Trigonal SrSn3S4 from first principles

SrSn3S4 was modelled from SrPb3S4 (R-3m) by replacing Pb by Sn.

Our DFT code relaxed the cell in r2SCAN, with our DFT code's soft PAW datasets, plane waves to 500 eV, Gaussian smearing of 0.02 eV. That geometry also served for the hybrid HSE06 (our DFT code). A copy was also relaxed with PBEsol (our DFT code).

Computing times, on virtual CPUs of a shared AMD EPYC server
Method | k-points | One run
r2SCAN (our DFT code) | 6×6×6 | 32 s on 1 CPU
PBEsol (our DFT code) | 6×6×6 | 16 s on 1 CPU
LAK (VASP) | 6×6×6 | not given
mTASK (VASP) | 6×6×6 | not given
HSE06 (our DFT code) | 4×4×4 | 35 s on 2 CPUs
DD-RSH-CAM (our DFT code) | 4×4×4 | 41 s on 2 CPUs
One run is the wall time to compute the 8-atom cell from scratch, at fixed geometry with those k-points, plus any analysis of its bands, orbitals and charges, which differs between methods. One run of DD-RSH-CAM (our DFT code) leaves out the run for its permittivity.

A machine-learned potential finds that this structure, once disturbed, distorts and gains at least 5 meV per atom. The formation energy's elemental references include the S8 molecule.

Property | Method and value
Band gap (eV) | r2SCAN gives 0.41, HSE06 gives 0.60, PBEsol gives 0.09
Formation energy (eV/atom) | r2SCAN gives −0.902, PBEsol gives −0.874
Volume per atom (Å³) | r2SCAN gives 25.58, PBEsol gives 24.70
Bulk modulus (GPa) | PBEsol gives 59
Harmonic-mean electron mass (m_e) | r2SCAN gives 0.220
Harmonic-mean hole mass (m_e) | r2SCAN gives 0.18

In r2SCAN the gap is direct; the valence edge is mainly S p and Sn s; the conduction edge is mainly Sn p and S s. mTASK in the program VASP disagrees on the band gap, giving 1.02 eV. LAK in the program VASP disagrees on the band gap, giving 0.88 eV.

At 0 K, PBEsol finds no imaginary vibration at the zone centre, though the machine-learned potential SevenNet-0 finds it unstable, with imaginary vibration at the zone centre (down to 89i cm⁻¹).

Trigonal, R-3m (No. 166, hexagonal axes), with a = 4.168 Å, c = 40.794 Å
S 6c (0, 0, 0.1260), 6c (0, 0, 0.3765)
Sr 3a (0, 0, 0)
Sn 3b (0, 0, 1/2), 6c (0, 0, 0.2481)